Computed properties of Sn3SiS8 (P-3m1)

Sn3SiS8 was modelled from Sn3GeSe8 (P-3m1; itself made from SnSe2 by substitution) by replacing Ge by Si, then replacing Se by S.

We optimised the atoms and lattice with plane-wave PBE+D3(BJ) in VASP, keeping the symmetry. We then ran the hybrid HSE06 (VASP) and all-electron LDA (VWN) (FLEUR) on the result.

Computing times, on virtual CPUs of a shared server
Method | k-points | One run
PBE+D3(BJ) (VASP) | 8×8×1 | not given
LDA (VWN) (FLEUR) | 8×8×1 | 6.1 min on 2 CPUs
HSE06 (VASP) | 4×4×1 | not given
One run is the wall time to compute the 12-atom cell from scratch, at fixed geometry with those k-points, plus any analysis of its bands, orbitals and charges, which differs between methods.

The formation energy's elemental references include the S8 molecule. In PBE+D3(BJ), the valence edge lies off the points of symmetry and was only roughly located, which at times puts the hole mass 10% or more off.

data_Sn3SiS8
_symmetry_space_group_name_H-M 'P-3m1'
_symmetry_Int_Tables_number 164
_cell_length_a 3.566
_cell_length_b 3.566
_cell_length_c 23.216
_cell_angle_alpha 90
_cell_angle_beta 90
_cell_angle_gamma 120
loop_
_atom_site_label
_atom_site_fract_x
_atom_site_fract_y
_atom_site_fract_z
Si1 0 0 0.5
S1 0.6667 0.3333 0.0652
S2 0.3333 0.6667 0.1902
S3 0.3333 0.6667 0.4464
S4 0.6667 0.3333 0.3206
Sn1 0 0 0.2554
Sn2 0 0 0

Si has 6 S at 2.41 Å; Sn has 6 S at 2.56 Å.

Property | Method and value
Band gap (eV) | PBE+D3(BJ) gives 0.91, HSE06 gives 1.78, LDA (VWN) gives 0.75
Formation energy (eV/atom) | PBE+D3(BJ) gives −0.518
Volume per atom (Å³) | PBE+D3(BJ) gives 21.30
Harmonic-mean electron mass (m_e) | PBE+D3(BJ) gives 0.503, LDA (VWN) gives 0.482
Harmonic-mean hole mass (m_e) | PBE+D3(BJ) gives 1.07, LDA (VWN) gives 1.00

In PBE+D3(BJ) the gap is indirect; the valence edge is mainly S p; the conduction edge is mainly S p and Si s.